Relaxed structures: Hf2CoSn

Films of Hf2CoSn with (100) faces were cut to different thicknesses. Each has the bulk's composition, and bare surfaces. Indices refer to the conventional cell of the ordered crystal (P21/m). The in-plane lattice was held at the bulk's, and all atoms relaxed.

The (100) surface of Hf2CoSn (P21/m), 5.4 Å film, relaxed in r2SCAN:
8
Lattice="3.6821 0 0 0 7.7421 0 0 0 17.2482" pbc="T T F"
Sn 2.762 1.29 6.373
Hf 2.762 6.195 7.432
Hf 0.921 3.229 7.837
Co 0.921 0.053 8.028
Co 2.762 4.319 9.22
Hf 2.762 1.143 9.412
Hf 0.921 5.92 9.816
Sn 0.921 3.083 10.875

The (100) surface of Hf2CoSn (P21/m), 5.4 Å film, relaxed in PBEsol:
8
Lattice="3.6256 0 0 0 7.705 0 0 0 17.2482" pbc="T T F"
Sn 2.719 1.289 6.36
Hf 2.719 6.117 7.41
Hf 0.906 3.226 7.846
Co 0.906 0.034 7.996
Co 2.719 4.318 9.252
Hf 2.719 1.125 9.402
Hf 0.906 5.939 9.838
Sn 0.906 3.062 10.888

The (100) surface of Hf2CoSn (P21/m), 10.9 Å film, relaxed in r2SCAN:
16
Lattice="3.6821 0 0 0 7.7421 0 0 0 22.6825" pbc="T T F"
Sn 2.762 1.272 6.378
Hf 2.762 6.139 7.47
Hf 0.921 3.222 7.816
Co 0.921 0.038 7.967
Co 2.762 4.298 9.235
Hf 2.762 1.098 9.433
Hf 0.921 6.012 9.965
Sn 0.921 3.088 10.727
Sn 2.762 7.341 11.955
Hf 2.762 4.418 12.717
Hf 0.921 1.59 13.249
Co 0.921 6.132 13.447
Co 2.762 2.649 14.715
Hf 2.762 7.208 14.866
Hf 0.921 4.29 15.212
Sn 0.921 1.416 16.304

The (100) surface of Hf2CoSn (P21/m), 10.9 Å film, relaxed in PBEsol:
16
Lattice="3.6256 0 0 0 7.705 0 0 0 22.6825" pbc="T T F"
Sn 2.719 1.283 6.392
Hf 2.719 6.095 7.462
Hf 0.906 3.226 7.839
Co 0.906 0.029 7.947
Co 2.719 4.29 9.268
Hf 2.719 1.08 9.433
Hf 0.906 5.987 9.982
Sn 0.906 3.051 10.739
Sn 2.719 7.329 11.944
Hf 2.719 4.393 12.7
Hf 0.906 1.594 13.249
Co 0.906 6.089 13.414
Co 2.719 2.646 14.735
Hf 2.719 7.154 14.843
Hf 0.906 4.285 15.22
Sn 0.906 1.392 16.291

The (100) surface of Hf2CoSn (P21/m), 16.3 Å film, relaxed in r2SCAN:
24
Lattice="3.6821 0 0 0 7.7421 0 0 0 28.1168" pbc="T T F"
Sn 2.762 1.27 6.37
Hf 2.762 6.148 7.459
Hf 0.921 3.223 7.808
Co 0.921 0.044 7.97
Co 2.762 4.284 9.21
Hf 2.762 1.103 9.429
Hf 0.921 6.001 9.942
Sn 0.921 3.106 10.725
Sn 2.762 7.311 11.942
Hf 2.762 4.388 12.776
Hf 0.921 1.587 13.23
Co 0.921 6.133 13.416
Co 2.762 2.612 14.701
Hf 2.762 7.158 14.887
Hf 0.921 4.357 15.341
Sn 0.921 1.434 16.175
Sn 2.762 5.639 17.392
Hf 2.762 2.744 18.175
Hf 0.921 7.642 18.687
Co 0.921 4.461 18.907
Co 2.762 0.959 20.147
Hf 2.762 5.522 20.309
Hf 0.921 2.597 20.658
Sn 0.921 7.475 21.746

The (100) surface of Hf2CoSn (P21/m), 16.3 Å film, relaxed in PBEsol:
24
Lattice="3.6256 0 0 0 7.705 0 0 0 28.1168" pbc="T T F"
Sn 2.719 1.281 6.39
Hf 2.719 6.104 7.464
Hf 0.906 3.227 7.838
Co 0.906 0.036 7.958
Co 2.719 4.281 9.253
Hf 2.719 1.088 9.437
Hf 0.906 5.977 9.973
Sn 0.906 3.069 10.746
Sn 2.719 7.308 11.942
Hf 2.719 4.375 12.763
Hf 0.906 1.595 13.244
Co 0.906 6.093 13.387
Co 2.719 2.61 14.73
Hf 2.719 7.108 14.873
Hf 0.906 4.328 15.354
Sn 0.906 1.395 16.175
Sn 2.719 5.634 17.37
Hf 2.719 2.726 18.144
Hf 0.906 7.615 18.68
Co 0.906 4.422 18.864
Co 2.719 0.962 20.158
Hf 2.719 5.476 20.279
Hf 0.906 2.599 20.653
Sn 0.906 7.422 21.727
